HfTi3Mo2Ge4 (Amm2)

HfTi3Mo2Ge4 was derived from Hf2MoGe2 (P4/mbm) by replacing 75% of the Hf by Zr in an ordered pattern, then replacing Zr by Ti.

How was it computed?
Structure relaxed by r2SCAN in the program VASP. Relaxed separately: the machine-learned potential PET-OMat-S.

Computing times, on virtual CPUs of a shared Intel Xeon server
Method | k-points | One run
r2SCAN (VASP) | 5×5×9 | not given
r2SCAN (GPAW) | 5×5×9 | 1.9 min on 8 CPUs
OFR2 (VASP) | 5×5×9 | not given
PET-OMat-S | n/a | under 1 s on 1 CPU
One run is the wall time to compute the 10-atom cell from scratch, at fixed geometry with those k-points, plus any analysis of its bands, orbitals and charges, which differs between methods.

The density of states is a broadened average over interpolated bands, and can be 20% or more from the value at the Fermi level itself.

Where are the atoms?
data_HfTi3Mo2Ge4
_symmetry_space_group_name_H-M 'Amm2'
_symmetry_Int_Tables_number 38
_cell_length_a 3.603
_cell_length_b 9.374
_cell_length_c 9.509
_cell_angle_alpha 90
_cell_angle_beta 90
_cell_angle_gamma 90
loop_
_atom_site_label
_atom_site_fract_x
_atom_site_fract_y
_atom_site_fract_z
Ge1 0.5 0.1353 0.0058
Ge2 0.5 0 0.6248
Ge3 0.5 0 0.3652
Mo1 0.5 0.2507 0.2517
Ti1 0 0.1696 0.4972
Hf1 0 0 0.8278
Ti2 0 0 0.1729

What does the calculation predict?
Property | Method and value
Formation energy (eV/atom) | r2SCAN gives −0.610, PET-OMat-S gives −0.553
Volume per atom (Å³) | r2SCAN gives 16.06, PET-OMat-S gives 16.26
Bulk modulus (GPa) | PET-OMat-S gives 153
Density of states at E_F (states/eV per atom) | r2SCAN gives 0.33

It has no band gap in r2SCAN, and the states at the Fermi level are mainly Ti d and Mo d.

What is known of its stability?
At 0 K, PET-OMat-S finds no imaginary vibration in a supercell of 80 atoms.